Crystal record: MnFe6 (C2/m)

The starting structure is that of Fe (Fm-3m), with 1/7 of the Fe replaced by Mn in one ordered arrangement.

The geometry is from PBE (420 eV cutoff) under symmetry constraints. Values from the machine-learned potential SevenNet-l3i5 follow a separate relaxation.

Computing times, on virtual CPUs of a shared Intel Xeon (Granite Rapids) server
Method | k-points | One run
PBE | 15×15×7 | 1.7 min on 16 CPUs
SevenNet-l3i5 | n/a | under 1 s on 1 CPU
One run is the wall time to compute the 7-atom cell from scratch, at fixed geometry with those k-points, plus any analysis of its bands, orbitals and charges, which differs between methods.

The formation energy's elemental references include antiferromagnetic fcc Mn. Bulk MnFe6 was computed with parallel spins. At its relaxed geometry under PBE, one antiparallel start ends within 15 meV per magnetic atom, so the true order is left open.

Property | Method and value
Formation energy (eV/atom) | SevenNet-l3i5 gives −0.042
Volume per atom (Å³) | SevenNet-l3i5 gives 10.80
Bulk modulus (GPa) | SevenNet-l3i5 gives 303

The force field MEAM disagrees on the bulk modulus, giving 165 GPa.

At 0 K, SevenNet-l3i5 finds no imaginary vibration in a supercell of 28 atoms. In PBE it is unstable against its elements.

data_MnFe6
_symmetry_space_group_name_H-M 'C2/m'
_symmetry_Int_Tables_number 12
_cell_length_a 10.946
_cell_length_b 2.47
_cell_length_c 6.089
_cell_angle_alpha 90
_cell_angle_beta 112.29
_cell_angle_gamma 90
loop_
_atom_site_label
_atom_site_fract_x
_atom_site_fract_y
_atom_site_fract_z
Mn1 0 0 0
Fe1 0.4331 0 0.2913
Fe2 0.1484 0 0.4261
Fe3 0.7109 0 0.1378